Crystal record: PdInSb (P4/nmm)

PdInSb was modelled from AuInSb (P4/nmm; itself made from AuIn2 by substitution) by replacing Au by Pd.

The geometry is from r2SCAN (our DFT code, 500 eV cutoff) under symmetry constraints. Values from PBEsol (our DFT code) follow a separate relaxation.

Computing times, on virtual CPUs of a shared AMD EPYC server
Method | k-points | One run
r2SCAN (our DFT code) | 7×7×5 | 38 s on 1 CPU
PBEsol (our DFT code) | 7×7×5 | 24 s on 1 CPU
rSCAN (VASP) | 7×7×5 | not given
OFR2 (VASP) | 7×7×5 | not given
HSE06 (our DFT code) | 6×6×4 | 94 s on 2 CPUs
One run is the wall time to compute the 6-atom cell from scratch, at fixed geometry with those k-points, plus any analysis of its bands, orbitals and charges, which differs between methods.

The plasma energy is the unscreened one, from the bands' slopes on the Fermi surface, which was sampled on a fine grid of its own, and not on the k-mesh. It is not the plasmon's energy, which is shifted by transitions between bands. Among metals that have been measured, Drude fits to optical data mostly come within 10% of such values for simple and noble metals. They are up to about 40% lower for transition metals and their compounds, and lower still for strongly correlated ones. The mean over directions is a root mean square. The resistivity is only the part that phonons cause in a perfect, ordered crystal, by the Boltzmann equation with harmonic phonons and no thermal expansion. In tests, half of 74 compounds measured 1.1 to 2 times r2SCAN's value, or 1.2 to 2.1 times PBEsol's, in part from their defects. A quarter measured more, carbides often several times as much, and a few about a third less than was computed. The mean over directions is the inverse of the mean conductivity, and is near a polycrystal's value.

Tetragonal, P4/nmm (No. 129, origin choice 1), with a = 4.603 Å, c = 6.442 Å
In 2a (0, 0, 0)
Sb 2b (0, 0, 1/2)
Pd 2c (0, 1/2, 0.250)

At 0 K, r2SCAN finds no imaginary vibration in a supercell of 108 atoms.

Formation energy (eV/atom): r2SCAN gives −0.357, PBEsol gives −0.347
Volume per atom (Å³): r2SCAN gives 22.75, PBEsol gives 22.29
Resistivity from phonons at 300 K (mean over directions), in μΩ cm: r2SCAN gives 21.6, PBEsol gives 20.1
Drude plasma energy (mean over directions), in eV: r2SCAN gives 5.78, PBEsol gives 5.75

It has no band gap in r2SCAN. It has none in HSE06 either.